Relaxed structures: Cs2NaAuCl6

Hydrostatic pressure was applied to Cs2NaAuCl6. The atoms and the lattice relaxed at each pressure.

Cs2NaAuCl6 (I4/mmm), at 1.5 GPa, relaxed in PBE (VASP):
{"group": "I4/mmm", "cell": {"a": 7.186, "c": 11.456}, "sites": [["Au", "2a", 0, 0, 0], ["Cl", "4e", 0, 0, 0.2746], ["Cl", "8h", 0.2274, 0.2274, 0], ["Cs", "4d", 0, 0.5, 0.25], ["Na", "2b", 0, 0, 0.5]]}

Cs2NaAuCl6 (I4/mmm), at 3 GPa, relaxed in PBE (VASP):
{"group": "I4/mmm", "cell": {"a": 7.062, "c": 11.147}, "sites": [["Au", "2a", 0, 0, 0], ["Cl", "4e", 0, 0, 0.2712], ["Cl", "8h", 0.2309, 0.2309, 0], ["Cs", "4d", 0, 0.5, 0.25], ["Na", "2b", 0, 0, 0.5]]}

Cs2NaAuCl6 (I4/mmm), at 6 GPa, relaxed in PBE (VASP):
{"group": "I4/mmm", "cell": {"a": 6.894, "c": 10.747}, "sites": [["Au", "2a", 0, 0, 0], ["Cl", "4e", 0, 0, 0.2677], ["Cl", "8h", 0.2354, 0.2354, 0], ["Cs", "4d", 0, 0.5, 0.25], ["Na", "2b", 0, 0, 0.5]]}
